Relaxed structures: GeSi3C3Sn

One point defect at a time was put into GeSi3C3Sn: Ge vacancy; Sn-on-Ge antisite. The perfect cell has 32 atoms. Its lattice was held, and the atoms relaxed.

GeSi3C3Sn (Pm), relaxed in r2SCAN (our DFT code):
{"group": "Pm", "cell": {"a": 5.662, "b": 3.351, "c": 5.884, "beta": 90.03}, "sites": [["C", "1a", 0.8589, 0, 0.3497], ["C", "1b", 0.4206, 0.5, 0.1671], ["C", "1b", 0.8557, 0.5, 0.8179], ["Ge", "1a", 0.3534, 0, 0.6631], ["Si", "1a", 0.5254, 0, 0.3071], ["Si", "1a", 0.9433, 0, 0.6637], ["Si", "1b", 0.5238, 0.5, 0.864], ["Sn", "1b", 0.0189, 0.5, 0.1674]]}

GeSi3C3Sn (Pm), relaxed in PBEsol (our DFT code):
{"group": "Pm", "cell": {"a": 5.665, "b": 3.324, "c": 5.888, "beta": 90.08}, "sites": [["C", "1a", 0.8589, 0, 0.3497], ["C", "1b", 0.4201, 0.5, 0.1675], ["C", "1b", 0.8564, 0.5, 0.8192], ["Ge", "1a", 0.3512, 0, 0.6607], ["Si", "1a", 0.5264, 0, 0.3056], ["Si", "1a", 0.9402, 0, 0.6638], ["Si", "1b", 0.5259, 0.5, 0.8665], ["Sn", "1b", 0.021, 0.5, 0.167]]}

GeSi3C3Sn (Pm), relaxed in LDA (CP2K):
{"group": "Pm", "cell": {"a": 5.601, "b": 3.304, "c": 5.823, "beta": 90.07}, "sites": [["C", "1a", 0.8601, 0, 0.3482], ["C", "1b", 0.418, 0.5, 0.1673], ["C", "1b", 0.8568, 0.5, 0.8197], ["Ge", "1a", 0.3535, 0, 0.662], ["Si", "1a", 0.5254, 0, 0.306], ["Si", "1a", 0.9426, 0, 0.6639], ["Si", "1b", 0.5245, 0.5, 0.8652], ["Sn", "1b", 0.0191, 0.5, 0.1676]]}

A neutral Ge vacancy in GeSi3C3Sn (Pm), 32-atom cell, relaxed in r2SCAN (our DFT code):
31
Lattice="-5.6606 0 5.8823 5.6636 0 5.8853 5.6621 6.7027 0.0015" pbc="T T T"
C 4.878 5.038 1.084
Ge 2.035 3.121 1.944
Si -0.211 0 2.047
C -0.788 0 3.85
C -0.807 3.344 3.831
C 4.856 3.359 3.832
Si -2.685 0 4.044
Si 2.882 0 4.062
Si 2.962 3.362 4.082
C -3.3 1.639 4.895
Sn 0.097 1.68 4.919
C 2.368 1.682 4.898
Sn 5.743 1.664 4.887
Sn 0.08 5.038 4.886
Sn 5.759 5.023 4.921
C 8.03 5.02 4.899
C 2.362 5.064 4.896
Si -2.682 1.27 6.674
Si 2.985 1.742 6.692
Si 8.648 4.96 6.693
Si 2.98 5.432 6.675
C -0.811 1.652 6.967
C 4.879 1.664 6.967
C 4.851 5.051 6.969
Ge 2.026 0 7.848
Ge 2.037 3.582 7.828
Si -0.29 0 7.874
Si -0.31 3.349 7.865
Si 5.352 3.353 7.866
C -0.886 0 9.674
Si 2.964 3.341 9.966

A neutral Ge vacancy in GeSi3C3Sn (Pm), 32-atom cell, relaxed in PBEsol (our DFT code):
31
Lattice="-5.6602 0 5.8839 5.6688 0 5.8922 5.6645 6.647 0.0041" pbc="T T T"
C 4.885 5 1.076
Si -0.209 0 2.032
Ge 2.029 3.096 1.955
C -0.778 0 3.845
C -0.807 3.314 3.832
C 4.857 3.333 3.837
Si -2.676 0 4.057
Si 2.892 0 4.057
Si 2.966 3.34 4.095
C -3.303 1.626 4.908
Sn 0.106 1.666 4.926
C 2.369 1.665 4.895
Sn 5.756 1.651 4.892
Sn 0.091 4.996 4.888
C 2.361 5.021 4.912
Sn 5.771 4.981 4.93
C 8.033 4.982 4.899
Si -2.686 1.252 6.689
Si 2.997 1.728 6.688
Si 8.661 4.919 6.692
Si 2.979 5.395 6.694
C -0.812 1.641 6.968
C 4.89 1.647 6.964
C 4.853 5.006 6.972
Ge 2.033 3.551 7.843
Si -0.291 0 7.878
Ge 2.027 0 7.865
Si -0.319 3.321 7.867
Si 5.345 3.326 7.872
C -0.878 0 9.681
Si 2.97 3.307 9.983

A neutral Ge vacancy in GeSi3C3Sn (Pm), 32-atom cell, relaxed in LDA (CP2K):
31
Lattice="-5.5975 0 5.8194 5.6049 0 5.8266 5.6012 6.6079 0.0036" pbc="T T T"
C 4.834 4.969 1.062
Ge 2.015 3.083 1.93
Si -0.205 0 2.012
C -0.762 0 3.813
C -0.792 3.295 3.801
C 4.81 3.313 3.804
Si -2.649 0 4.007
Si 2.852 0 4.005
Si 2.929 3.32 4.048
Sn 5.684 1.642 4.836
C 2.33 1.657 4.839
Sn 0.082 4.966 4.833
C 7.931 4.951 4.843
C -3.276 1.614 4.851
Sn 0.095 1.656 4.871
C 2.325 4.994 4.855
Sn 5.696 4.952 4.874
Si -2.659 1.245 6.617
Si 2.959 1.716 6.614
Si 8.56 4.892 6.617
Si 2.942 5.362 6.62
C -0.798 1.629 6.889
C 4.837 1.639 6.885
C 4.803 4.979 6.893
Si -0.277 0 7.793
Ge 2.015 0 7.772
Si -0.307 3.3 7.782
Si 5.295 3.308 7.786
Ge 2.019 3.525 7.753
C -0.861 0 9.582
Si 2.933 3.288 9.871

A neutral Sn-on-Ge antisite in GeSi3C3Sn (Pm), 32-atom cell, relaxed in r2SCAN (our DFT code):
32
Lattice="-5.6606 0 5.8823 5.6636 0 5.8853 5.6621 6.7027 0.0015" pbc="T T T"
C 4.805 5.012 1.075
Si -0.46 0 1.983
Ge 1.995 3.316 1.993
C -0.834 0 3.845
C 4.872 3.347 3.825
C -0.79 3.356 3.824
Si -2.707 0 4.078
Si 2.988 3.334 4.069
Si 3.022 0 4.179
Sn 0.123 1.674 4.886
C 2.388 1.688 4.93
Sn 5.78 1.683 4.916
Sn 0.118 5.019 4.915
C 2.386 5.003 4.857
Sn 5.785 5.029 4.887
C 8.051 5.014 4.931
Si -2.627 1.743 6.604
Si 3.035 4.959 6.605
Si 2.941 1.7 6.704
Si 8.604 5.003 6.705
C -0.775 1.689 6.945
C 4.887 5.013 6.946
C 4.807 1.691 6.959
Sn -3.699 0 7.875
Si -0.323 0 7.867
Ge 1.993 0 7.867
Si 5.343 3.341 7.864
Si -0.32 3.361 7.863
Ge 1.996 3.387 7.876
C -0.77 0 9.731
Si 2.99 3.369 9.953
C 2.387 1.699 10.741

A neutral Sn-on-Ge antisite in GeSi3C3Sn (Pm), 32-atom cell, relaxed in PBEsol (our DFT code):
32
Lattice="-5.6602 0 5.8839 5.6688 0 5.8922 5.6645 6.647 0.0041" pbc="T T T"
C 4.809 4.968 1.071
Si -0.487 0 1.982
Ge 1.981 3.269 2.017
C -0.833 0 3.846
C -0.786 3.329 3.827
C 4.879 3.318 3.831
Si -2.702 0 4.084
Si 3.002 3.305 4.086
Si 3.031 0 4.198
Sn 0.14 1.658 4.888
C 2.389 1.677 4.933
Sn 5.796 1.668 4.928
Sn 0.132 4.979 4.923
C 2.385 4.965 4.856
Sn 5.804 4.989 4.892
C 8.053 4.97 4.937
Si -2.607 1.73 6.585
Si 3.058 4.917 6.589
Si 2.955 1.699 6.698
Si 8.62 4.948 6.702
C -0.765 1.673 6.941
C 4.899 4.974 6.945
C 4.813 1.679 6.959
Sn -3.712 0 7.894
Si -0.338 0 7.874
Ge 1.986 0 7.883
Si -0.335 3.333 7.868
Si 5.33 3.314 7.872
Ge 1.985 3.378 7.905
C -0.768 0 9.737
Si 3.006 3.342 9.974
C 2.389 1.682 10.744

A neutral Sn-on-Ge antisite in GeSi3C3Sn (Pm), 32-atom cell, relaxed in LDA (CP2K):
32
Lattice="-5.5975 0 5.8194 5.6049 0 5.8266 5.6012 6.6079 0.0036" pbc="T T T"
C 4.763 4.941 1.054
Si -0.45 0 1.96
Ge 1.973 3.268 1.983
C -0.815 0 3.811
C -0.774 3.309 3.793
C 4.827 3.299 3.796
Si -2.675 0 4.041
Si 2.958 3.287 4.037
Si 2.988 0 4.142
Sn 0.124 1.65 4.836
C 2.345 4.935 4.808
Sn 5.725 4.958 4.84
C 2.348 1.664 4.878
Sn 5.719 1.659 4.865
Sn 0.118 4.949 4.861
C 7.949 4.944 4.882
Si -2.594 1.72 6.528
Si 3.007 4.888 6.531
Si 2.918 1.678 6.628
Si 8.52 4.929 6.631
C -0.76 1.664 6.861
C 4.767 1.667 6.877
C 4.841 4.944 6.865
Sn -3.648 0 7.798
Si -0.321 0 7.784
Ge 1.976 0 7.792
Si -0.317 3.313 7.78
Ge 1.977 3.34 7.806
Si 5.284 3.295 7.783
C -0.754 0 9.638
Si 2.961 3.321 9.86
C 2.349 1.673 10.631
